Relaxed structures: La2Pd3Ga4Sn

One point defect at a time was put into La2Pd3Ga4Sn: La-on-Ga antisite (site 3 of 3); Ga interstitial; H interstitial. The perfect cell has 30 atoms. Its lattice was held, and the atoms relaxed.

La2Pd3Ga4Sn (P-4m2), relaxed in r2SCAN:
{"group": "P-4m2", "cell": {"a": 4.362, "c": 10.745}, "sites": [["Ga", "1c", 0.5, 0.5, 0.5], ["Ga", "1d", 0, 0, 0.5], ["Ga", "2g", 0, 0.5, 0.1497], ["La", "2g", 0, 0.5, 0.7372], ["Pd", "1a", 0, 0, 0], ["Pd", "2g", 0, 0.5, 0.3787], ["Sn", "1b", 0.5, 0.5, 0]]}

La2Pd3Ga4Sn (P-4m2), relaxed in PBEsol:
{"group": "P-4m2", "cell": {"a": 4.311, "c": 10.712}, "sites": [["Ga", "1c", 0.5, 0.5, 0.5], ["Ga", "1d", 0, 0, 0.5], ["Ga", "2g", 0, 0.5, 0.15], ["La", "2g", 0, 0.5, 0.7366], ["Pd", "1a", 0, 0, 0], ["Pd", "2g", 0, 0.5, 0.3777], ["Sn", "1b", 0.5, 0.5, 0]]}

A neutral La-on-Ga antisite (site 3 of 3) in La2Pd3Ga4Sn (P-4m2), 30-atom cell, relaxed in r2SCAN:
30
Lattice="4.3616 4.3616 0 -8.7231 4.3616 0 0 0 10.7451" pbc="T T T"
Pd 0.003 0.105 0.001
Sn -6.404 6.273 0.083
Pd -0.038 4.749 0.439
Ga -6.58 4.134 1.612
Ga 2.26 4.14 1.642
Ga -2.27 4.158 1.605
La -0.02 2.103 2.759
La -4.351 6.399 2.836
La 0.012 6.455 2.878
Pd -6.529 4.34 4.021
Pd 2.2 4.342 4.11
Pd -2.191 4.358 4.08
Ga -6.504 6.502 5.346
Ga -2.149 6.56 5.347
Ga -4.28 8.63 5.298
Ga -2.234 2.213 5.36
Ga -4.415 4.244 5.363
Ga -0.007 4.359 5.385
Pd 0.024 2.144 6.527
Pd -4.336 6.475 6.629
Pd -0.033 6.453 6.74
La 2.454 4.523 7.704
La -2.45 4.48 7.818
La -6.519 4.37 7.934
La 0.086 3.071 9.078
Ga -4.404 6.74 9.096
Ga -4.427 2.263 9.162
Sn -2.233 1.949 10.73
Pd -4.377 4.404 10.724
Sn -2.28 6.393 10.725

A neutral La-on-Ga antisite (site 3 of 3) in La2Pd3Ga4Sn (P-4m2), 30-atom cell, relaxed in PBEsol:
30
Lattice="4.311 4.311 0 -8.622 4.311 0 0 0 10.7116" pbc="T T T"
Sn -6.344 6.204 0.092
Pd -0.036 4.646 0.387
Ga -6.503 4.094 1.639
Ga -2.251 4.123 1.603
Ga 2.246 4.104 1.637
La -0.015 2.089 2.762
La -4.3 6.329 2.83
La 0.006 6.376 2.849
Pd -6.449 4.293 4.031
Pd -2.165 4.308 4.047
Pd 2.169 4.308 4.074
Ga -2.224 2.189 5.341
Ga -6.414 6.448 5.327
Ga -2.122 6.47 5.338
Ga -4.252 8.515 5.285
Ga -4.342 4.195 5.355
Ga -0.008 4.319 5.355
Pd 0.019 2.111 6.483
Pd -4.281 6.393 6.63
Pd -0.031 6.381 6.739
La 2.402 4.48 7.698
La -2.399 4.424 7.821
La -6.444 4.321 7.899
La 0.093 2.992 8.998
Ga -4.371 2.23 9.144
Ga -4.371 6.661 9.065
Pd 0.016 0.108 10.703
Sn -2.189 1.943 10.706
Pd -4.335 4.337 10.706
Sn -2.263 6.344 10.696

A neutral Ga interstitial in La2Pd3Ga4Sn (P-4m2), 30-atom cell, relaxed in r2SCAN:
31
Lattice="4.3616 4.3616 0 -8.7231 4.3616 0 0 0 10.7451" pbc="T T T"
Sn -2.36 2.154 0.04
Sn 2.187 2.293 0.023
Pd 4.149 4.361 0.048
Sn -2.205 6.419 0.005
Pd -0.054 4.435 0.089
Ga -6.725 4.366 1.368
Ga -2.168 4.28 1.672
Ga 2.073 4.384 1.696
Pd -4.506 4.343 2.559
La -0.053 2.171 2.803
La -4.473 6.914 2.98
La -0.049 6.155 3.071
Ga -6.648 4.426 3.96
Pd -2.225 4.338 4.202
Pd 2.142 4.354 4.232
Ga -4.469 4.403 5.379
Ga -2.284 6.624 5.428
Ga 0.004 0.108 5.505
Ga 2.044 2.134 5.477
Ga -2.112 2.179 5.496
Ga -0.067 4.193 5.538
Pd -0.028 6.533 6.576
Pd -4.461 6.589 6.655
Pd -0.024 2.135 6.917
La -2.265 4.39 7.936
La 2.131 4.344 7.994
La -6.582 4.376 8.058
Ga -0.065 6.514 9.043
Ga -4.381 6.556 9.116
Ga -0.093 2.228 9.325
Pd -4.409 4.329 10.55

A neutral Ga interstitial in La2Pd3Ga4Sn (P-4m2), 30-atom cell, relaxed in PBEsol:
31
Lattice="4.311 4.311 0 -8.622 4.311 0 0 0 10.7116" pbc="T T T"
Sn -2.341 2.133 0.035
Sn 2.163 2.27 0.018
Pd 4.106 4.317 0.042
Sn -2.184 6.338 0.011
Pd -0.054 4.374 0.085
Ga -6.66 4.317 1.368
Ga -2.119 4.224 1.678
Ga 2.054 4.337 1.696
Pd -4.451 4.285 2.539
La -0.049 2.148 2.802
La -4.422 6.836 2.968
La -0.04 6.075 3.071
Ga -6.571 4.383 3.937
Pd -2.203 4.289 4.183
Pd 2.118 4.303 4.205
Ga -4.42 4.35 5.366
Ga -2.255 6.545 5.408
Ga 0.001 0.1 5.484
Ga 2.027 2.116 5.46
Ga -2.092 2.152 5.48
Ga -0.065 4.152 5.525
Pd -4.406 6.511 6.646
Pd -0.032 6.459 6.569
Pd -0.021 2.107 6.9
La -2.244 4.334 7.911
La -6.505 4.328 8.03
La 2.106 4.297 7.967
Ga -0.077 6.433 9.011
Ga -4.326 6.486 9.083
Ga -0.094 2.205 9.291
Pd -4.364 4.281 10.523

A neutral H interstitial in La2Pd3Ga4Sn (P-4m2), 30-atom cell, relaxed in r2SCAN:
31
Lattice="4.3616 4.3616 0 -8.7231 4.3616 0 0 0 10.7451" pbc="T T T"
Sn -2.168 2.244 0.002
Sn -6.457 6.564 -0.001
Sn -2.126 6.585 0.007
H -8.266 4.412 1.612
Ga -2.206 4.409 1.639
Ga 1.994 4.396 1.579
Ga -6.345 4.405 1.703
La 0.006 2.174 2.781
La -4.328 6.654 2.815
La -4.339 2.211 2.853
Pd 2.194 4.406 4.029
Pd -2.135 4.388 4.091
Pd -6.484 4.423 4.164
Ga -0.005 0.066 5.375
Ga -2.121 2.198 5.374
Ga 2.184 2.273 5.376
Ga -4.291 4.421 5.395
Ga 0.052 4.369 5.381
Ga -2.171 6.566 5.384
Pd -4.325 2.214 6.642
Pd 0.035 2.221 6.724
Pd -4.357 6.6 6.671
La -6.529 4.411 7.916
La -2.124 4.388 7.922
La 2.234 4.418 7.959
Ga -4.323 2.242 9.106
Ga -4.29 6.54 9.122
Ga 0.06 2.259 9.187
Pd -4.328 4.392 10.735
Pd 4.226 4.36 10.698
Pd -0.104 4.465 10.734

A neutral H interstitial in La2Pd3Ga4Sn (P-4m2), 30-atom cell, relaxed in PBEsol:
31
Lattice="4.311 4.311 0 -8.622 4.311 0 0 0 10.7116" pbc="T T T"
Sn -2.139 2.215 0.003
Sn -2.118 6.511 0.007
Ga 2.006 4.346 1.59
H -8.279 4.359 1.648
Ga -2.159 4.359 1.637
Ga -6.266 4.353 1.676
La -4.283 2.188 2.841
La 0.01 2.165 2.792
La -4.275 6.558 2.816
Pd 2.171 4.354 4.021
Pd -2.114 4.343 4.07
Pd -6.418 4.369 4.111
Ga 0.006 0.06 5.354
Ga -2.107 2.178 5.361
Ga 2.165 2.232 5.358
Ga 0.045 4.331 5.366
Ga -4.257 4.361 5.372
Ga -2.138 6.5 5.365
Pd -4.278 2.19 6.645
Pd 0.033 2.196 6.699
Pd -4.301 6.52 6.657
La -2.111 4.343 7.889
La -6.457 4.357 7.886
La 2.208 4.364 7.919
Ga -4.281 2.211 9.084
Ga 0.046 2.235 9.137
Ga -4.259 6.465 9.089
Pd -4.253 4.341 10.698
Pd 4.257 4.324 10.677
Pd -0.068 4.398 10.699
Sn -6.402 6.49 10.71
